Relaxed structures: LaRu2B2

In LaRu2B2, every Ru atom was replaced by Os or Ir. Each began in the structure of LaRu2B2, and the atoms and the lattice relaxed within its symmetry.

LaRu2B2 (Fddd), relaxed in LDA (VASP):
{"group": "Fddd", "origin": 2, "cell": {"a": 6.418, "b": 9.045, "c": 10.02}, "sites": [["B", "16f", 0.125, 0.3037, 0.125], ["La", "8b", 0.125, 0.125, 0.625], ["Ru", "16g", 0.125, 0.125, 0.2615]]}

LaRu2B2 (Fddd), relaxed in r2SCAN+rVV10 (our DFT code):
{"group": "Fddd", "origin": 2, "cell": {"a": 6.488, "b": 9.147, "c": 10.112}, "sites": [["B", "16f", 0.125, 0.3033, 0.125], ["La", "8b", 0.125, 0.125, 0.625], ["Ru", "16g", 0.125, 0.125, 0.2617]]}

LaRu2B2 (Fddd), relaxed in TM (VASP):
{"group": "Fddd", "origin": 2, "cell": {"a": 6.461, "b": 9.155, "c": 10.093}, "sites": [["B", "16f", 0.125, 0.3047, 0.125], ["La", "8b", 0.125, 0.125, 0.625], ["Ru", "16g", 0.125, 0.125, 0.2609]]}

LaRu2B2 (Fddd), relaxed in HISS (our DFT code):
{"group": "Fddd", "origin": 2, "cell": {"a": 6.44, "b": 9.117, "c": 10.081}, "sites": [["B", "16f", 0.125, 0.3027, 0.125], ["La", "8b", 0.125, 0.125, 0.625], ["Ru", "16g", 0.125, 0.125, 0.2614]]}

LaRu2B2 (Fddd), relaxed in HSE06 (our DFT code):
{"group": "Fddd", "origin": 2, "cell": {"a": 6.462, "b": 9.126, "c": 10.101}, "sites": [["B", "16f", 0.125, 0.303, 0.125], ["La", "8b", 0.125, 0.125, 0.625], ["Ru", "16g", 0.125, 0.125, 0.2615]]}

LaRu2B2 (Fddd), relaxed in optB88-vdW (SIESTA):
{"group": "Fddd", "origin": 2, "cell": {"a": 6.533, "b": 9.248, "c": 10.193}, "sites": [["B", "16f", 0.125, 0.3039, 0.125], ["La", "8b", 0.125, 0.125, 0.625], ["Ru", "16g", 0.125, 0.125, 0.2617]]}

LaOs2B2 (Fddd), relaxed in r2SCAN+rVV10 (our DFT code):
{"group": "Fddd", "origin": 2, "cell": {"a": 6.567, "b": 9.161, "c": 10.149}, "sites": [["B", "16f", 0.125, 0.3062, 0.125], ["La", "8b", 0.125, 0.125, 0.625], ["Os", "16g", 0.125, 0.125, 0.2617]]}

LaIr2B2 (Fddd), relaxed in r2SCAN (our DFT code):
{"group": "Fddd", "origin": 2, "cell": {"a": 6.115, "b": 9.434, "c": 10.631}, "sites": [["B", "16f", 0.125, 0.3018, 0.125], ["Ir", "16g", 0.125, 0.125, 0.2556], ["La", "8b", 0.125, 0.125, 0.625]]}

LaIr2B2 (Fddd), relaxed in PBEsol (our DFT code):
{"group": "Fddd", "origin": 2, "cell": {"a": 6.07, "b": 9.358, "c": 10.588}, "sites": [["B", "16f", 0.125, 0.303, 0.125], ["Ir", "16g", 0.125, 0.125, 0.255], ["La", "8b", 0.125, 0.125, 0.625]]}

LaIr2B2 (Fddd), relaxed in LDA (VASP):
{"group": "Fddd", "origin": 2, "cell": {"a": 6.035, "b": 9.327, "c": 10.58}, "sites": [["B", "16f", 0.125, 0.303, 0.125], ["Ir", "16g", 0.125, 0.125, 0.2549], ["La", "8b", 0.125, 0.125, 0.625]]}

LaIr2B2 (Fddd), relaxed in r2SCAN+rVV10 (our DFT code):
{"group": "Fddd", "origin": 2, "cell": {"a": 6.091, "b": 9.415, "c": 10.609}, "sites": [["B", "16f", 0.125, 0.3022, 0.125], ["Ir", "16g", 0.125, 0.125, 0.2554], ["La", "8b", 0.125, 0.125, 0.625]]}

LaIr2B2 (Fddd), relaxed in TM (VASP):
{"group": "Fddd", "origin": 2, "cell": {"a": 6.073, "b": 9.387, "c": 10.594}, "sites": [["B", "16f", 0.125, 0.3034, 0.125], ["Ir", "16g", 0.125, 0.125, 0.2546], ["La", "8b", 0.125, 0.125, 0.625]]}

LaIr2B2 (Fddd), relaxed in HISS (our DFT code):
{"group": "Fddd", "origin": 2, "cell": {"a": 6.032, "b": 9.406, "c": 10.611}, "sites": [["B", "16f", 0.125, 0.3012, 0.125], ["Ir", "16g", 0.125, 0.125, 0.2548], ["La", "8b", 0.125, 0.125, 0.625]]}

LaIr2B2 (Fddd), relaxed in HSE06 (our DFT code):
{"group": "Fddd", "origin": 2, "cell": {"a": 6.068, "b": 9.408, "c": 10.618}, "sites": [["B", "16f", 0.125, 0.3018, 0.125], ["Ir", "16g", 0.125, 0.125, 0.255], ["La", "8b", 0.125, 0.125, 0.625]]}

LaIr2B2 (Fddd), relaxed in optB88-vdW (SIESTA):
{"group": "Fddd", "origin": 2, "cell": {"a": 6.155, "b": 9.51, "c": 10.687}, "sites": [["B", "16f", 0.125, 0.3028, 0.125], ["Ir", "16g", 0.125, 0.125, 0.2561], ["La", "8b", 0.125, 0.125, 0.625]]}
